Computed properties of TaNb3Mo2 (P-3m1)

This crystal was built from Ta (Im-3m) by making a 1 + 1 superlattice of Ta and Nb (111) planes, then replacing 66.7% of the Ta by Mo in an ordered pattern.

How was it computed?
We optimised the atoms and lattice with plane-wave PBEsol in Quantum ESPRESSO, keeping the symmetry. For comparison we relaxed it with the machine-learned potential PET-OMat-S.

Computing times, on virtual CPUs of a shared server
Method | k-points | One run
PBEsol (Quantum ESPRESSO) | 9×9×6 | 2.2 min on 6 CPUs
rSCAN (VASP) | 9×9×6 | not given
PET-OMat-S | n/a | under 1 s on 1 CPU
One run is the wall time to compute the 6-atom cell from scratch, at fixed geometry with those k-points, plus any analysis of its bands, orbitals and charges, which differs between methods.

The density of states is a broadened average over interpolated bands, and can be 20% or more from the value at the Fermi level itself.

Where are the atoms?
data_TaNb3Mo2
_symmetry_space_group_name_H-M 'P-3m1'
_symmetry_Int_Tables_number 164
_cell_length_a 4.566
_cell_length_b 4.566
_cell_length_c 5.529
_cell_angle_alpha 90
_cell_angle_beta 90
_cell_angle_gamma 120
loop_
_atom_site_label
_atom_site_fract_x
_atom_site_fract_y
_atom_site_fract_z
Nb1 0.6667 0.3333 0.3271
Nb2 0 0 0
Mo1 0.3333 0.6667 0.1695
Ta1 0 0 0.5

What does the calculation predict?
Method | Formation energy (eV/atom) | Volume per atom (Å³) | Bulk modulus (GPa) | Density of states within 0.4 eV of E_F (states/eV per atom)
PBEsol | −0.077 | 16.64 | n/a | 0.86
PET-OMat-S | −0.054 | 17.35 | 199 | n/a

It has no band gap in PBEsol, and the states at the Fermi level are mainly Nb d and Mo d.

What is known of its stability?
At 0 K, PET-OMat-S finds no imaginary vibration in a supercell of 48 atoms. Its PBEsol energy of mixing from TaNb and NbMo in the Pm-3m structure is +8 meV/atom.